Relaxed structures: Mg2CdHgSe4

The amount of Sb in Mg2CdHgSe4 was varied, by putting it in place of one Mg atom in cells of 32 and 16 atoms. In each cell the atoms and the lattice relaxed.

Mg2CdHgSe4 (I-42m), relaxed in BEEF-vdW (VASP):
{"group": "I-42m", "cell": {"a": 6.171, "c": 12.223}, "sites": [["Cd", "2b", 0, 0, 0.5], ["Hg", "2a", 0, 0, 0], ["Mg", "4d", 0, 0.5, 0.25], ["Se", "8i", 0.2472, 0.2472, 0.3668]]}

Sb substituting for Mg in Mg2CdHgSe4 (I-42m), 12.5% Sb, relaxed in r2SCAN (our DFT code):
{"group": "I-4", "cell": {"a": 8.682, "c": 24.137}, "sites": [["Cd", "8g", 0.2454, 0.2467, 0.1263], ["Hg", "8g", 0.2387, 0.754, 0.1291], ["Mg", "2a", 0, 0, 0], ["Mg", "2c", 0, 0.5, 0.25], ["Mg", "2d", 0, 0.5, 0.75], ["Mg", "4e", 0, 0, 0.2529], ["Mg", "4f", 0, 0.5, 0.0028], ["Sb", "2b", 0, 0, 0.5], ["Se", "8g", 0.0009, 0.7303, 0.5645], ["Se", "8g", 0.0032, 0.2483, 0.0593], ["Se", "8g", 0.0041, 0.7479, 0.3098], ["Se", "8g", 0.0049, 0.7528, 0.8065]]}

Sb substituting for Mg in Mg2CdHgSe4 (I-42m), 12.5% Sb, relaxed in PBEsol (our DFT code):
{"group": "I-4", "cell": {"a": 8.639, "c": 23.97}, "sites": [["Cd", "8g", 0.2455, 0.2472, 0.1263], ["Hg", "8g", 0.2396, 0.753, 0.1289], ["Mg", "2a", 0, 0, 0], ["Mg", "2c", 0, 0.5, 0.25], ["Mg", "2d", 0, 0.5, 0.75], ["Mg", "4e", 0, 0, 0.2524], ["Mg", "4f", 0, 0.5, 0.0031], ["Sb", "2b", 0, 0, 0.5], ["Se", "8g", 0.0012, 0.7314, 0.5648], ["Se", "8g", 0.0027, 0.2481, 0.0601], ["Se", "8g", 0.0039, 0.7483, 0.3102], ["Se", "8g", 0.0043, 0.7523, 0.8075]]}

Sb substituting for Mg in Mg2CdHgSe4 (I-42m), 12.5% Sb, relaxed in BEEF-vdW (VASP):
{"group": "I-4", "cell": {"a": 8.801, "c": 24.785}, "sites": [["Cd", "8g", 0.2434, 0.2482, 0.1264], ["Hg", "8g", 0.2346, 0.7526, 0.13], ["Mg", "2a", 0, 0, 0], ["Mg", "2c", 0, 0.5, 0.25], ["Mg", "2d", 0, 0.5, 0.75], ["Mg", "4e", 0, 0, 0.252], ["Mg", "4f", 0, 0.5, 0.0014], ["Sb", "2b", 0, 0, 0.5], ["Se", "8g", 0.0002, 0.7355, 0.564], ["Se", "8g", 0.0047, 0.2495, 0.0577], ["Se", "8g", 0.0061, 0.7483, 0.3082], ["Se", "8g", 0.0068, 0.7522, 0.8061]]}

Sb substituting for Mg in Mg2CdHgSe4 (I-42m), 25% Sb, relaxed in r2SCAN (our DFT code) (doubtful: the cells may differ in a second way, such as a distortion that only some of them made, so their differences needn't come from the stated change):
16
Lattice="3.1492 -3.2266 -5.9778 3.1492 -3.2266 5.9778 -5.9218 -6.0806 0" pbc="T T T"
Se -1.579 -7.515 -4.476
Se 1.56 -4.755 -4.282
Mg 0.094 -3.133 -2.845
Mg -2.867 -6.174 -2.721
Se -1.142 -10.89 -1.678
Se 1.707 -7.911 -1.678
Se -1.4 -4.606 -1.322
Se 1.588 -1.661 -1.322
Cd 3.247 -9.385 -0.039
Hg 6.121 -6.475 -0.006
Hg 0.365 -6.245 -0.006
Cd 3.239 -3.335 -0.039
Se -1.005 -8.059 1.502
Se 1.778 -4.739 1.696
Sb -2.867 -6.174 2.391
Mg 0.094 -3.133 2.872

Sb substituting for Mg in Mg2CdHgSe4 (I-42m), 25% Sb, relaxed in PBEsol (our DFT code) (doubtful: the cells may differ in a second way, such as a distortion that only some of them made, so their differences needn't come from the stated change):
16
Lattice="3.0998 -3.1775 -5.9986 3.0998 -3.1775 5.9986 -5.907 -6.0643 0" pbc="T T T"
Se -1.606 -7.465 -4.531
Se 1.522 -4.706 -4.324
Mg 0.073 -3.105 -2.871
Mg -2.88 -6.137 -2.743
Se -1.2 -10.819 -1.646
Se 1.639 -7.81 -1.646
Se -1.417 -4.57 -1.342
Se 1.563 -1.639 -1.342
Cd 3.168 -9.275 -0.039
Hg 6.048 -6.402 0.004
Hg 0.298 -6.163 0.004
Cd 3.178 -3.29 -0.039
Se -1.054 -7.987 1.468
Se 1.725 -4.681 1.675
Sb -2.88 -6.137 2.465
Mg 0.073 -3.105 2.909

Sb substituting for Mg in Mg2CdHgSe4 (I-42m), 25% Sb, relaxed in BEEF-vdW (VASP) (doubtful: the cells may differ in a second way, such as a distortion that only some of them made, so their differences needn't come from the stated change):
16
Lattice="3.1001 -3.1915 -6.3202 3.1001 -3.1915 6.3202 -6.089 -6.2677 0" pbc="T T T"
Se -1.633 -7.727 -4.778
Se 1.5 -4.831 -4.532
Mg -3.017 -6.297 -3.052
Mg 0.028 -3.163 -3.113
Se 1.621 -7.874 -1.63
Se 4.635 -4.835 -1.63
Se -1.553 -4.655 -1.63
Se 1.608 -1.67 -1.63
Cd 3.152 -9.451 -0.012
Hg 0.157 -6.138 -0.01
Cd 3.104 -3.258 -0.012
Hg -0.101 -0.187 -0.01
Se -1.301 -8.057 1.542
Se 1.656 -4.686 1.788
Sb -3.017 -6.297 2.908
Mg 0.028 -3.163 3.16
